Relaxed structures: Co2FeSi

Films of Co2FeSi with (110) faces were cut to different thicknesses. Each has the bulk's composition, and bare surfaces. Indices refer to the conventional cell of the ordered crystal (Fm-3m). The in-plane lattice was held at the bulk's, and all atoms relaxed.

The (110) surface of Co2FeSi (Fm-3m), 3.9 Å film, spin-polarized, relaxed in PBEsol (GPAW):
8
Lattice="3.9356 0 0 0 5.5657 0 0 0 14.9622" pbc="T T F"
Fe 1.968 2.783 6.399
Si 1.968 0 6.5
Co 0 1.308 6.607
Co 0 4.258 6.607
Co 1.968 1.475 8.355
Co 1.968 4.091 8.355
Si 0 2.783 8.463
Fe 0 0 8.564

The (110) surface of Co2FeSi (Fm-3m), 5.9 Å film, spin-polarized, relaxed in PBEsol (GPAW):
12
Lattice="3.9356 0 0 0 5.5657 0 0 0 16.9244" pbc="T T F"
Fe 1.968 2.783 6.439
Si 1.968 0 6.48
Co 0 1.367 6.591
Co 0 4.199 6.591
Fe 0 0 8.462
Co 1.968 1.416 8.462
Si 0 2.783 8.462
Co 1.968 4.15 8.462
Co 0 1.367 10.333
Co 0 4.199 10.333
Si 1.968 0 10.444
Fe 1.968 2.783 10.485

The (110) surface of Co2FeSi (Fm-3m), 7.8 Å film, spin-polarized, relaxed in PBEsol (GPAW):
16
Lattice="3.9356 0 0 0 5.5657 0 0 0 18.8865" pbc="T T F"
Fe 1.968 2.783 6.442
Si 1.968 0 6.457
Co 0 1.357 6.592
Co 0 4.209 6.592
Si 0 2.783 8.435
Fe 0 0 8.471
Co 1.968 1.389 8.465
Co 1.968 4.177 8.465
Co 0 1.394 10.421
Fe 1.968 2.783 10.416
Co 0 4.172 10.421
Si 1.968 0 10.451
Co 1.968 1.426 12.294
Co 1.968 4.14 12.294
Fe 0 0 12.444
Si 0 2.783 12.43
